Relaxed structures: La2Pt3NiIn2

Films of La2Pt3NiIn2 with (11-20) faces were cut to different thicknesses. Each has the bulk's composition, and bare surfaces. The in-plane lattice was held at the bulk's, and all atoms relaxed.

The (11-20) surface of La2Pt3NiIn2 (P3m1), 4.6 Å film, relaxed in r2SCAN:
16
Lattice="9.5475 0 0 0 7.9515 0 0 0 15.287" pbc="T T F"
La 4.715 1.531 6.316
La 9.502 3.744 6.433
In 2.484 6.613 6.438
In 7.081 6.589 6.435
Pt 1.392 1.101 6.848
Pt 8.194 1.101 6.8
Pt 5.924 4.16 6.856
Ni 3.452 4.316 7.033
Ni 3.452 0.341 8.254
Pt 5.924 0.185 8.431
Pt 1.392 5.077 8.439
Pt 8.194 5.077 8.487
In 2.484 2.638 8.849
In 7.081 2.613 8.852
La 9.502 7.72 8.854
La 4.715 5.506 8.971

The (11-20) surface of La2Pt3NiIn2 (P3m1), 4.6 Å film, relaxed in PBEsol:
16
Lattice="9.1997 0 0 0 7.922 0 0 0 15.287" pbc="T T F"
La 4.557 1.514 6.337
In 2.4 6.567 6.439
In 6.823 6.582 6.403
La 9.165 3.759 6.465
Pt 1.363 1.121 6.777
Pt 7.844 1.159 6.753
Pt 5.75 4.122 6.81
Ni 3.284 4.222 6.965
Ni 3.284 0.261 8.322
Pt 5.75 0.161 8.476
Pt 1.363 5.082 8.51
Pt 7.844 5.12 8.534
In 2.4 2.606 8.848
La 9.165 7.72 8.822
In 6.823 2.621 8.884
La 4.557 5.475 8.95

The (11-20) surface of La2Pt3NiIn2 (P3m1), 6.9 Å film, relaxed in r2SCAN:
24
Lattice="9.5475 0 0 0 7.9515 0 0 0 17.5739" pbc="T T F"
La 4.784 1.402 6.302
La 0.064 3.649 6.55
In 2.353 6.54 6.539
Pt 5.87 4.074 6.612
In 7.163 6.547 6.584
Pt 1.932 1.247 6.71
Ni 3.273 4.125 6.748
Pt 7.781 1.265 6.765
Ni 3.258 0.022 8.787
La 0.007 0.078 8.787
Pt 5.895 0.191 8.787
In 2.662 2.72 8.787
In 6.949 2.859 8.787
Pt 1.483 5.184 8.787
Pt 8.219 5.292 8.787
La 4.676 5.473 8.787
Pt 7.781 1.265 10.809
Ni 3.273 4.125 10.826
Pt 1.932 1.247 10.864
La 0.064 3.649 11.024
Pt 5.87 4.074 10.962
In 2.353 6.54 11.035
In 7.163 6.547 10.99
La 4.784 1.402 11.272

The (11-20) surface of La2Pt3NiIn2 (P3m1), 6.9 Å film, relaxed in PBEsol:
24
Lattice="9.1997 0 0 0 7.922 0 0 0 17.5739" pbc="T T F"
La 4.583 1.397 6.361
La 0.01 3.747 6.52
In 6.894 6.564 6.527
Pt 5.788 4.033 6.633
In 2.285 6.553 6.566
Pt 1.632 1.247 6.703
Pt 7.641 1.265 6.678
Ni 3.163 4.095 6.77
La 9.186 0.03 8.787
Ni 3.153 0.08 8.787
Pt 5.8 0.114 8.787
In 2.511 2.661 8.787
In 6.745 2.715 8.787
Pt 1.42 5.165 8.787
Pt 7.809 5.247 8.787
La 4.542 5.405 8.787
Ni 3.163 4.095 10.804
Pt 1.632 1.247 10.871
Pt 7.641 1.265 10.896
Pt 5.788 4.033 10.941
In 2.285 6.553 11.008
In 6.894 6.564 11.047
La 0.01 3.747 11.054
La 4.583 1.397 11.213

The (11-20) surface of La2Pt3NiIn2 (P3m1), 9.1 Å film, relaxed in r2SCAN:
32
Lattice="9.5475 0 0 0 7.9515 0 0 0 19.8609" pbc="T T F"
La 4.721 1.407 6.481
In 2.456 6.595 6.492
In 7.123 6.576 6.451
La 0.015 3.817 6.556
Pt 8.214 1.187 6.679
Pt 5.825 4.087 6.655
Pt 1.579 1.2 6.76
Ni 3.26 4.151 6.864
Ni 3.194 0.098 8.682
Pt 6.177 0.059 8.687
In 7.089 2.676 8.727
Pt 1.58 5.246 8.713
Pt 7.998 5.26 8.728
La 9.53 7.899 8.849
In 2.444 2.663 8.881
La 4.732 5.389 8.879
La 4.732 1.414 10.982
La 9.53 3.923 11.012
In 2.444 6.639 10.98
Pt 1.58 1.27 11.148
Pt 7.998 1.284 11.133
In 7.089 6.652 11.134
Pt 6.177 4.035 11.174
Ni 3.194 4.074 11.179
Ni 3.26 0.175 12.997
Pt 1.579 5.176 13.101
Pt 5.825 0.111 13.206
Pt 8.214 5.162 13.182
La 0.015 7.793 13.305
In 2.456 2.62 13.368
In 7.123 2.6 13.41
La 4.721 5.383 13.38

The (11-20) surface of La2Pt3NiIn2 (P3m1), 9.1 Å film, relaxed in PBEsol:
32
Lattice="9.1997 0 0 0 7.922 0 0 0 19.8609" pbc="T T F"
La 4.564 1.44 6.449
In 6.836 6.579 6.422
La 9.182 3.803 6.512
In 2.39 6.573 6.508
Pt 1.521 1.223 6.734
Pt 7.816 1.218 6.668
Pt 5.771 4.054 6.68
Ni 3.147 4.089 6.852
Pt 5.912 0.045 8.686
Ni 3.122 0.081 8.696
Pt 1.461 5.217 8.704
Pt 7.723 5.253 8.709
In 6.846 2.652 8.806
La 9.183 7.891 8.816
In 2.345 2.642 8.892
La 4.552 5.334 8.853
La 4.552 1.373 11.008
La 9.183 3.93 11.045
In 2.345 6.603 10.969
In 6.846 6.613 11.055
Pt 1.461 1.256 11.157
Pt 7.723 1.292 11.152
Ni 3.122 4.042 11.165
Pt 5.912 4.006 11.174
Ni 3.147 0.128 13.009
Pt 1.521 5.184 13.127
Pt 5.771 0.093 13.181
Pt 7.816 5.179 13.192
La 9.182 7.764 13.349
In 2.39 2.612 13.352
In 6.836 2.618 13.438
La 4.564 5.401 13.412

The (11-20) surface of La2Pt3NiIn2 (P3m1), 11.4 Å film, relaxed in r2SCAN:
40
Lattice="9.5475 0 0 0 7.9515 0 0 0 22.1478" pbc="T T F"
La 4.695 1.402 6.47
In 7.088 6.617 6.479
La 0.042 3.9 6.565
In 2.501 6.623 6.569
Pt 1.504 1.177 6.734
Pt 8.251 1.172 6.669
Pt 5.841 4.133 6.695
Ni 3.324 4.194 6.884
In 7.095 2.64 8.634
Pt 6.083 0.05 8.702
Pt 7.99 5.253 8.708
Ni 3.204 0.074 8.787
In 2.469 2.636 8.76
Pt 1.593 5.231 8.756
La 9.533 7.922 8.886
La 4.729 5.317 8.984
Pt 1.857 1.322 11.074
Pt 7.782 1.325 11.074
La 4.771 1.387 11.074
Pt 6.542 3.948 11.074
La 9.536 3.885 11.074
Ni 2.723 3.98 11.074
In 2.361 6.616 11.074
In 7.167 6.632 11.074
La 4.729 5.317 13.164
La 9.533 7.922 13.262
Ni 3.204 0.074 13.36
Pt 6.083 0.05 13.445
In 2.469 2.636 13.388
Pt 1.593 5.231 13.392
Pt 7.99 5.253 13.44
In 7.095 2.64 13.514
Ni 3.324 4.194 15.264
Pt 1.504 1.177 15.413
Pt 8.251 1.172 15.479
Pt 5.841 4.133 15.453
La 0.042 3.9 15.583
In 2.501 6.623 15.579
La 4.695 1.402 15.678
In 7.088 6.617 15.668

The (11-20) surface of La2Pt3NiIn2 (P3m1), 11.4 Å film, relaxed in PBEsol:
40
Lattice="9.1997 0 0 0 7.922 0 0 0 22.1478" pbc="T T F"
In 6.821 6.594 6.437
La 4.566 1.42 6.451
La 0.01 3.862 6.524
Pt 7.864 1.202 6.648
In 2.423 6.593 6.565
Pt 1.502 1.216 6.71
Pt 5.702 4.104 6.698
Ni 3.156 4.125 6.863
Pt 5.908 0.029 8.717
In 6.837 2.635 8.702
Pt 1.478 5.211 8.75
Pt 7.701 5.254 8.708
Ni 3.091 0.061 8.802
In 2.381 2.625 8.805
La 9.191 7.9 8.833
La 4.544 5.312 8.957
Pt 1.661 1.295 11.074
La 4.59 1.342 11.074
Pt 7.596 1.316 11.074
Pt 6.206 3.943 11.074
La 9.19 3.895 11.074
Ni 2.763 3.973 11.074
In 2.249 6.584 11.074
In 6.926 6.605 11.074
La 4.544 5.312 13.19
Ni 3.091 0.061 13.346
In 2.381 2.625 13.342
La 9.191 7.9 13.315
Pt 5.908 0.029 13.43
In 6.837 2.635 13.446
Pt 1.478 5.211 13.398
Pt 7.701 5.254 13.44
Ni 3.156 4.125 15.284
Pt 1.502 1.216 15.438
Pt 5.702 4.104 15.45
Pt 7.864 1.202 15.5
La 0.01 3.862 15.624
In 2.423 6.593 15.582
La 4.566 1.42 15.697
In 6.821 6.594 15.711
